Relaxed structures: AgCo2NiF8

The outermost plane of F on both faces of a (010) film of AgCo2NiF8 was replaced by H, Cl or Br. The film has 36 atoms in its cell. They relaxed, at the in-plane lattice that an earlier step gave it.

A (010) film of AgCo2NiF8, about 10 Å thick (on the ordered crystal's own axes), spin-polarized, not the ground state, relaxed in PBEsol:
36
Lattice="6.4675 0 0 0 6.6283 0 0 0 22.4687" pbc="T T F"
F 0 0 6.632
F 3.234 0 6.658
Ag 0 3.314 7.545
Co 1.645 0 7.786
Co 4.823 0 7.786
F 1.816 1.961 7.813
F 4.651 1.961 7.813
F 1.816 4.667 7.813
F 4.651 4.667 7.813
Ni 3.234 3.314 8.039
F 0 0 8.98
F 3.234 0 9.204
F 0 3.314 10.03
F 3.234 3.314 9.971
Ag 0 0 11.234
Ni 3.234 0 11.234
F 1.813 1.408 11.234
F 4.655 1.408 11.234
Co 1.597 3.314 11.234
Co 4.87 3.314 11.234
F 1.813 5.221 11.234
F 4.655 5.221 11.234
F 0 3.314 12.438
F 3.234 3.314 12.498
F 3.234 0 13.265
F 0 0 13.489
Ni 3.234 3.314 14.429
Co 1.645 0 14.682
Co 4.823 0 14.682
F 1.816 1.961 14.655
F 4.651 1.961 14.655
F 1.816 4.667 14.655
F 4.651 4.667 14.655
Ag 0 3.314 14.924
F 0 0 15.837
F 3.234 0 15.811

A (010) film of AgCo2NiF8, about 10 Å thick (on the ordered crystal's own axes), spin-polarized, not the ground state, relaxed in r2SCAN:
36
Lattice="6.4675 0 0 0 6.6283 0 0 0 22.4687" pbc="T T F"
F 0 0 6.622
F 3.234 0 6.642
Ag 0 3.314 7.52
Co 1.643 0 7.775
Co 4.824 0 7.775
F 1.821 1.956 7.815
F 4.646 1.956 7.815
F 1.821 4.672 7.815
F 4.646 4.672 7.815
Ni 3.234 3.314 8.031
F 0 0 8.983
F 3.234 0 9.191
F 0 3.314 10.021
F 3.234 3.314 9.967
Ag 0 0 11.234
Ni 3.234 0 11.234
F 1.811 1.411 11.234
F 4.656 1.411 11.234
Co 1.596 3.314 11.234
Co 4.872 3.314 11.234
F 1.811 5.217 11.234
F 4.656 5.217 11.234
F 0 3.314 12.448
F 3.234 3.314 12.502
F 3.234 0 13.277
F 0 0 13.486
Ni 3.234 3.314 14.438
Co 1.643 0 14.694
Co 4.824 0 14.694
F 1.821 1.956 14.654
F 4.646 1.956 14.654
F 1.821 4.672 14.654
F 4.646 4.672 14.654
Ag 0 3.314 14.948
F 0 0 15.847
F 3.234 0 15.827

A (010) film of AgCo2NiF8, about 10 Å thick (on the ordered crystal's own axes), with H for the outermost F, spin-polarized, relaxed in PBEsol:
36
Lattice="6.4675 0 0 0 6.6283 0 0 0 22.2011" pbc="T T F"
H 0 0 6.789
H 3.234 0 6.843
F 1.847 1.9 7.494
F 4.62 1.9 7.494
F 1.847 4.728 7.494
F 4.62 4.728 7.494
Ag 0 3.314 7.56
Co 1.741 0 7.678
Co 4.727 0 7.678
Ni 3.234 3.314 7.819
F 0 0 8.766
F 3.234 0 9.092
F 3.234 3.314 9.788
F 0 3.314 9.896
Ag 0 0 11.101
Ni 3.234 0 11.101
F 1.809 1.397 11.101
F 4.659 1.397 11.101
Co 1.626 3.314 11.101
Co 4.841 3.314 11.101
F 1.809 5.231 11.101
F 4.659 5.231 11.101
F 0 3.314 12.305
F 3.234 3.314 12.413
F 3.234 0 13.109
F 0 0 13.435
Ni 3.234 3.314 14.383
Co 1.741 0 14.523
Co 4.727 0 14.523
Ag 0 3.314 14.641
F 1.847 1.9 14.708
F 4.62 1.9 14.708
F 1.847 4.728 14.708
F 4.62 4.728 14.708
H 0 0 15.412
H 3.234 0 15.358

A (010) film of AgCo2NiF8, about 10 Å thick (on the ordered crystal's own axes), with H for the outermost F, spin-polarized, relaxed in r2SCAN:
36
Lattice="6.4675 0 0 0 6.6283 0 0 0 22.2011" pbc="T T F"
H 0 0 6.638
H 3.234 0 6.776
F 1.855 1.948 7.531
F 4.612 1.948 7.531
Ag 0 3.314 7.456
F 1.855 4.68 7.531
F 4.612 4.68 7.531
Co 1.71 0 7.671
Co 4.757 0 7.671
Ni 3.234 3.314 7.838
F 0 0 8.765
F 3.234 0 9.078
F 3.234 3.314 9.786
F 0 3.314 9.88
Ag 0 0 11.101
Ni 3.234 0 11.101
F 1.814 1.397 11.101
F 4.654 1.397 11.101
Co 1.607 3.314 11.101
Co 4.86 3.314 11.101
F 1.814 5.231 11.101
F 4.654 5.231 11.101
F 0 3.314 12.321
F 3.234 3.314 12.415
F 3.234 0 13.123
F 0 0 13.436
Ni 3.234 3.314 14.363
Co 1.71 0 14.53
Co 4.757 0 14.53
F 1.855 1.948 14.67
F 4.612 1.948 14.67
Ag 0 3.314 14.745
F 1.855 4.68 14.67
F 4.612 4.68 14.67
H 3.234 0 15.425
H 0 0 15.563

A (010) film of AgCo2NiF8, about 10 Å thick (on the ordered crystal's own axes), with Cl for the outermost F, spin-polarized, relaxed in PBEsol:
36
Lattice="6.4675 0 0 0 6.6283 0 0 0 22.2011" pbc="T T F"
Cl 3.234 0 5.928
Cl 0 0 6.035
Ag 0 3.314 7.399
Co 1.719 0 7.612
Co 4.749 0 7.612
F 1.83 1.971 7.749
F 4.638 1.971 7.749
F 1.83 4.657 7.749
F 4.638 4.657 7.749
Ni 3.234 3.314 7.945
F 0 0 8.755
F 3.234 0 9.073
F 0 3.314 9.897
F 3.234 3.314 9.866
Ag 0 0 11.101
Ni 3.234 0 11.101
F 1.802 1.398 11.101
F 4.666 1.398 11.101
Co 1.59 3.314 11.101
Co 4.877 3.314 11.101
F 1.802 5.23 11.101
F 4.666 5.23 11.101
F 0 3.314 12.304
F 3.234 3.314 12.335
F 3.234 0 13.129
F 0 0 13.447
Ni 3.234 3.314 14.256
F 1.83 1.971 14.452
F 4.638 1.971 14.452
F 1.83 4.657 14.452
F 4.638 4.657 14.452
Co 1.719 0 14.589
Co 4.749 0 14.589
Ag 0 3.314 14.802
Cl 0 0 16.166
Cl 3.234 0 16.273

A (010) film of AgCo2NiF8, about 10 Å thick (on the ordered crystal's own axes), with Cl for the outermost F, spin-polarized, relaxed in r2SCAN:
36
Lattice="6.4675 0 0 0 6.6283 0 0 0 22.2011" pbc="T T F"
Cl 3.234 0 5.897
Cl 0 0 5.983
Ag 0 3.314 7.284
Co 1.716 0 7.623
Co 4.751 0 7.623
F 1.826 1.962 7.772
F 4.642 1.962 7.772
F 1.826 4.666 7.772
F 4.642 4.666 7.772
Ni 3.234 3.314 7.942
F 0 0 8.76
F 3.234 0 9.058
F 0 3.314 9.89
F 3.234 3.314 9.871
Ag 0 0 11.101
Ni 3.234 0 11.101
F 1.803 1.401 11.101
F 4.664 1.401 11.101
Co 1.585 3.314 11.101
Co 4.883 3.314 11.101
F 1.803 5.227 11.101
F 4.664 5.227 11.101
F 0 3.314 12.311
F 3.234 3.314 12.33
F 3.234 0 13.143
F 0 0 13.441
Ni 3.234 3.314 14.259
F 1.826 1.962 14.429
F 4.642 1.962 14.429
F 1.826 4.666 14.429
F 4.642 4.666 14.429
Co 1.716 0 14.579
Co 4.751 0 14.579
Ag 0 3.314 14.917
Cl 0 0 16.218
Cl 3.234 0 16.304

A (010) film of AgCo2NiF8, about 10 Å thick (on the ordered crystal's own axes), with Br for the outermost F, spin-polarized, relaxed in PBEsol:
36
Lattice="6.4675 0 0 0 6.6283 0 0 0 22.2011" pbc="T T F"
Br 3.234 0 5.736
Br 0 0 5.846
Ag 0 3.314 7.373
Co 1.745 0 7.619
Co 4.722 0 7.619
F 1.837 1.973 7.722
F 4.631 1.973 7.722
F 1.837 4.655 7.722
F 4.631 4.655 7.722
Ni 3.234 3.314 7.944
F 0 0 8.686
F 3.234 0 9.078
F 0 3.314 9.893
F 3.234 3.314 9.866
Ag 0 0 11.101
Ni 3.234 0 11.101
F 1.797 1.395 11.101
F 4.67 1.395 11.101
Co 1.589 3.314 11.101
Co 4.878 3.314 11.101
F 1.797 5.234 11.101
F 4.67 5.234 11.101
F 0 3.314 12.308
F 3.234 3.314 12.335
F 3.234 0 13.123
F 0 0 13.515
Ni 3.234 3.314 14.257
F 1.837 1.973 14.479
F 4.631 1.973 14.479
F 1.837 4.655 14.479
F 4.631 4.655 14.479
Co 1.745 0 14.582
Co 4.722 0 14.582
Ag 0 3.314 14.828
Br 0 0 16.355
Br 3.234 0 16.465

A (010) film of AgCo2NiF8, about 10 Å thick (on the ordered crystal's own axes), with Br for the outermost F, spin-polarized, relaxed in r2SCAN:
36
Lattice="6.4675 0 0 0 6.6283 0 0 0 22.2011" pbc="T T F"
Br 3.234 0 5.706
Br 0 0 5.775
Ag 0 3.314 7.254
Co 1.726 0 7.64
Co 4.741 0 7.64
F 1.831 1.962 7.757
F 4.637 1.962 7.757
F 1.831 4.666 7.757
F 4.637 4.666 7.757
Ni 3.234 3.314 7.943
F 0 0 8.712
F 3.234 0 9.06
F 0 3.314 9.884
F 3.234 3.314 9.87
Ag 0 0 11.101
Ni 3.234 0 11.101
F 1.8 1.396 11.101
F 4.667 1.396 11.101
Co 1.583 3.314 11.101
Co 4.885 3.314 11.101
F 1.8 5.232 11.101
F 4.667 5.232 11.101
F 0 3.314 12.317
F 3.234 3.314 12.331
F 3.234 0 13.141
F 0 0 13.489
Ni 3.234 3.314 14.258
F 1.831 1.962 14.444
F 4.637 1.962 14.444
F 1.831 4.666 14.444
F 4.637 4.666 14.444
Co 1.726 0 14.561
Co 4.741 0 14.561
Ag 0 3.314 14.947
Br 0 0 16.426
Br 3.234 0 16.495
